Relaxed structures: Y5ScAl4

Films of Y5ScAl4 with (110) faces were cut to different thicknesses. Each has the bulk's composition, and bare surfaces. The in-plane lattice was held at the bulk's, and all atoms relaxed.

Y5ScAl4 (P4/mmm), relaxed in PBEsol:
{"group": "P4/mmm", "cell": {"a": 3.56, "c": 18.696}, "sites": [["Al", "2h", 0.5, 0.5, 0.0958], ["Al", "2h", 0.5, 0.5, 0.2888], ["Sc", "1d", 0.5, 0.5, 0.5], ["Y", "1a", 0, 0, 0], ["Y", "2g", 0, 0, 0.1916], ["Y", "2g", 0, 0, 0.3845]]}

The (110) surface of Y5ScAl4 (P4/mmm), 5.0 Å film, relaxed in r2SCAN:
20
Lattice="18.7577 0 0 0 5.1189 0 0 0 15.5126" pbc="T T F"
Y 3.543 2.559 6.05
Y 15.215 2.559 6.05
Y 0 2.559 6.359
Y 7.046 2.559 6.441
Y 11.711 2.559 6.441
Al 5.103 0 6.702
Al 13.654 0 6.702
Al 1.987 0 6.752
Al 16.771 0 6.752
Sc 9.379 0 6.923
Sc 9.379 2.559 8.59
Al 1.987 2.559 8.761
Al 5.103 2.559 8.811
Al 13.654 2.559 8.811
Al 16.771 2.559 8.761
Y 7.046 0 9.072
Y 11.711 0 9.072
Y 0 0 9.154
Y 3.543 0 9.463
Y 15.215 0 9.463

The (110) surface of Y5ScAl4 (P4/mmm), 5.0 Å film, relaxed in PBEsol:
20
Lattice="18.6944 0 0 0 5.0343 0 0 0 15.5126" pbc="T T F"
Y 3.528 2.517 6.048
Y 15.167 2.517 6.048
Y 0 2.517 6.361
Y 7.04 2.517 6.447
Y 11.654 2.517 6.447
Al 1.973 0 6.786
Al 5.088 0 6.761
Al 13.607 0 6.761
Al 16.722 0 6.786
Sc 9.347 0 6.922
Sc 9.347 2.517 8.591
Al 1.973 2.517 8.727
Al 16.722 2.517 8.727
Al 5.088 2.517 8.752
Al 13.607 2.517 8.752
Y 7.04 0 9.065
Y 11.654 0 9.065
Y 0 0 9.151
Y 3.528 0 9.465
Y 15.167 0 9.465

The (110) surface of Y5ScAl4 (P4/mmm), 7.5 Å film, relaxed in r2SCAN:
30
Lattice="18.7577 0 0 0 5.1189 0 0 0 18.0252" pbc="T T F"
Y 0 2.559 6.253
Al 1.75 0 6.419
Al 17.008 0 6.419
Y 3.507 2.559 6.416
Y 15.251 2.559 6.416
Al 5.324 0 6.458
Al 13.433 0 6.458
Y 7.07 2.559 6.54
Y 11.687 2.559 6.54
Sc 9.379 0 6.857
Y 0 0 9.013
Y 3.553 0 9.013
Y 7.19 0 9.013
Y 11.568 0 9.013
Y 15.205 0 9.013
Al 1.701 2.559 9.013
Al 5.318 2.559 9.013
Sc 9.379 2.559 9.013
Al 13.44 2.559 9.013
Al 17.056 2.559 9.013
Sc 9.379 0 11.168
Y 7.07 2.559 11.486
Y 11.687 2.559 11.486
Al 1.75 0 11.606
Al 5.324 0 11.567
Al 13.433 0 11.567
Al 17.008 0 11.606
Y 3.507 2.559 11.609
Y 15.251 2.559 11.609
Y 0 2.559 11.772

The (110) surface of Y5ScAl4 (P4/mmm), 7.5 Å film, relaxed in PBEsol:
30
Lattice="18.6944 0 0 0 5.0343 0 0 0 18.0252" pbc="T T F"
Y 0 2.517 6.298
Y 3.482 2.517 6.425
Y 15.212 2.517 6.425
Al 1.735 0 6.468
Al 5.288 0 6.521
Al 13.406 0 6.521
Al 16.96 0 6.468
Y 7.034 2.517 6.594
Y 11.66 2.517 6.594
Sc 9.347 0 6.867
Y 0 0 9.013
Y 3.526 0 9.013
Y 7.171 0 9.013
Y 11.524 0 9.013
Y 15.168 0 9.013
Al 1.706 2.517 9.013
Al 5.268 2.517 9.013
Sc 9.347 2.517 9.013
Al 13.426 2.517 9.013
Al 16.988 2.517 9.013
Sc 9.347 0 11.158
Y 7.034 2.517 11.431
Y 11.66 2.517 11.431
Al 5.288 0 11.504
Al 13.406 0 11.504
Al 1.735 0 11.557
Al 16.96 0 11.557
Y 3.482 2.517 11.6
Y 15.212 2.517 11.6
Y 0 2.517 11.727

The (110) surface of Y5ScAl4 (P4/mmm), 10.1 Å film, relaxed in r2SCAN:
40
Lattice="18.7577 0 0 0 5.1189 0 0 0 20.5379" pbc="T T F"
Y 0 2.559 6.231
Y 3.587 2.559 6.332
Y 15.17 2.559 6.332
Y 7.134 2.559 6.444
Y 11.623 2.559 6.444
Al 5.387 0 6.537
Al 13.371 0 6.537
Al 1.776 0 6.552
Al 16.982 0 6.552
Sc 9.379 0 6.678
Sc 9.379 2.559 8.744
Al 1.77 2.559 8.797
Al 16.987 2.559 8.797
Al 5.43 2.559 8.916
Al 13.328 2.559 8.916
Y 0 0 9.116
Y 3.589 0 9.1
Y 7.268 0 9.057
Y 11.489 0 9.057
Y 15.168 0 9.1
Y 0 2.559 11.422
Y 3.589 2.559 11.438
Y 15.168 2.559 11.438
Y 7.268 2.559 11.481
Y 11.489 2.559 11.481
Al 5.43 0 11.622
Al 13.328 0 11.622
Al 1.77 0 11.741
Al 16.987 0 11.741
Sc 9.379 0 11.793
Sc 9.379 2.559 13.86
Al 1.776 2.559 13.986
Al 5.387 2.559 14.001
Al 13.371 2.559 14.001
Al 16.982 2.559 13.986
Y 7.134 0 14.094
Y 11.623 0 14.094
Y 3.587 0 14.206
Y 15.17 0 14.206
Y 0 0 14.307

The (110) surface of Y5ScAl4 (P4/mmm), 10.1 Å film, relaxed in PBEsol:
40
Lattice="18.6944 0 0 0 5.0343 0 0 0 20.5379" pbc="T T F"
Y 0 2.517 6.27
Y 3.563 2.517 6.361
Y 15.132 2.517 6.361
Y 7.113 2.517 6.521
Y 11.582 2.517 6.521
Al 1.759 0 6.606
Al 5.343 0 6.62
Al 13.351 0 6.62
Al 16.936 0 6.606
Sc 9.347 0 6.775
Al 1.757 2.517 8.796
Sc 9.347 2.517 8.814
Al 16.937 2.517 8.796
Al 5.371 2.517 8.92
Al 13.323 2.517 8.92
Y 0 0 9.139
Y 3.553 0 9.124
Y 7.209 0 9.089
Y 11.486 0 9.089
Y 15.142 0 9.124
Y 0 2.517 11.399
Y 3.553 2.517 11.414
Y 7.209 2.517 11.449
Y 11.486 2.517 11.449
Y 15.142 2.517 11.414
Al 5.371 0 11.618
Al 13.323 0 11.618
Al 1.757 0 11.742
Sc 9.347 0 11.724
Al 16.937 0 11.742
Sc 9.347 2.517 13.763
Al 1.759 2.517 13.932
Al 5.343 2.517 13.918
Al 13.351 2.517 13.918
Al 16.936 2.517 13.932
Y 7.113 0 14.017
Y 11.582 0 14.017
Y 3.563 0 14.176
Y 15.132 0 14.176
Y 0 0 14.267
